In4Sb3Se (Cmmm)

In4Sb3Se was derived from Sc4Sb3Se (Cmmm) by replacing Sc by In.

How was it computed?
VASP relaxed the cell in r2SCAN, with PBE PAW potentials (Se, In_d, Sb), a 450 eV cutoff, Gaussian smearing of 0.1 eV. That geometry also served for the hybrid HSE06 (VASP). A copy was also relaxed with PBEsol (VASP) and the machine-learned potential MACE-MPA-0.

Computing times, on virtual CPUs of a shared AMD EPYC server
Method | k-points | One run
r2SCAN (VASP) | 6×6×9 | not given
r2SCAN (GPAW) | 6×6×9 | 4.8 min on 8 CPUs
PBEsol (VASP) | 6×6×9 | not given
SCAN (VASP) | 6×6×9 | not given
HSE06 (VASP) | 6×6×8 | not given
MACE-MPA-0 | n/a | under 1 s on 1 CPU
One run is the wall time to compute the 8-atom cell from scratch, at fixed geometry with those k-points, plus any analysis of its bands, orbitals and charges, which differs between methods. HSE06 (VASP) takes its exact exchange from every second k-point along each axis.

HSE06 tends to make a metal's bands too wide and its moments too large, so a GGA is often nearer to measurement. The density of states is a broadened average over interpolated bands, and can be 20% or more from the value at the Fermi level itself.

Where are the atoms?
The crystal is orthorhombic (Cmmm). Its primitive cell in POSCAR format:
In4Sb3Se
1.0
-7.407 -0.0222 0
2.4312 -6.9967 0
0 0 4.2283
In Se Sb
4 1 3
Direct
0.2474 0.2474 0
0.7526 0.7526 0
0.7508 0.2492 0.5
0.2492 0.7508 0.5
0 0 0.5
0.5 0.5 0.5
0 0.5 0
0.5 0 0

What is known of its stability?
At 0 K, MACE-MPA-0 finds a vibration that is very soft or unstable.

What does the calculation predict?
Property | r2SCAN | HSE06 | PBEsol | MACE-MPA-0
Formation energy (eV/atom) | −0.181 | n/a | −0.106 | −0.111
Volume per atom (Å³) | 27.42 | n/a | 26.71 | 27.71
Bulk modulus (GPa) | n/a | n/a | n/a | 45
Density of states at E_F (states/eV per atom) | 0.49 | 0.40 | 0.50 | n/a

It has no band gap in r2SCAN. It has none in HSE06 either.